Triclinic Pt4PdCo7 from first principles

This crystal was modelled from Pt4PdNi7 (P-1) by replacing Ni by Co.

VASP relaxed the cell in PBEsol, with PBE PAW potentials (Co, Pd, Pt), a 450 eV cutoff, Gaussian smearing of 0.1 eV. That geometry also served for r2SCAN (VASP). A copy was also relaxed with the machine-learned potential PET-OMat-S.

Computing times, on virtual CPUs of a shared Intel Xeon server
Method | k-points | One run
PBEsol (VASP) | 7×7×6 | not given
r2SCAN (VASP) | 7×7×6 | not given
PET-OMat-S | n/a | under 1 s on 1 CPU
PBEsol+DMFT (w2dynamics) | 8×6×6 | 27 min on 16 CPUs
One run is the wall time to compute the 12-atom cell from scratch, at fixed geometry with those k-points, plus any analysis of its bands, orbitals and charges, which differs between methods. DMFT's k-points and times are for primitive cells, which can have fewer atoms, and one run covers its bands and all the iterations of its loop.

The density of states is a broadened average over interpolated bands, and can be 20% or more from the value at the Fermi level itself. The spins were started parallel, and another order may lie lower.

The crystal is triclinic (P-1). Its primitive cell in POSCAR format:
Pt4PdCo7
1.0
5.1828 0.0061 0.0294
2.5134 5.1994 0.0114
1.2438 1.3053 5.5695
Co Pd Pt
7 1 4
Direct
0 0 0
0.1699 0.3266 0.6721
0.8301 0.6734 0.3279
0.2437 0.5107 0.9958
0.7563 0.4893 0.0042
0.4104 0.8405 0.6665
0.5896 0.1595 0.3335
0.5 0 0
0.0843 0.1808 0.3291
0.9157 0.8192 0.6709
0.3334 0.6529 0.3253
0.6666 0.3471 0.6747

At 0 K, PET-OMat-S finds no imaginary vibration in a supercell of 24 atoms.

Spin moment per atom (μB): PBEsol gives 1.17, r2SCAN gives 1.28
Volume per atom (Å³): PBEsol gives 12.49, PET-OMat-S gives 13.02
Bulk modulus (GPa): PET-OMat-S gives 159
Density of states within 0.4 eV of E_F (states/eV per atom): PBEsol gives 1.14, r2SCAN gives 0.90

It has no band gap in PBEsol, and the states at the Fermi level are mainly Co d. The force field EAM disagrees on the bulk modulus, giving 216 GPa. Dynamical mean-field theory (PBEsol+DMFT in w2dynamics; U = 7.3 eV and J = 0.88 eV on Co d; U = 5.1 eV and J = 0.7 eV on Pd d) describes the paramagnet at 600 K. Such results depend on U and J. The paramagnet is a metal whose quasiparticles are damped, so its mass enhancement is rough. It has a mass enhancement of 2.8 and unscreened d moments of up to 1.2 μB.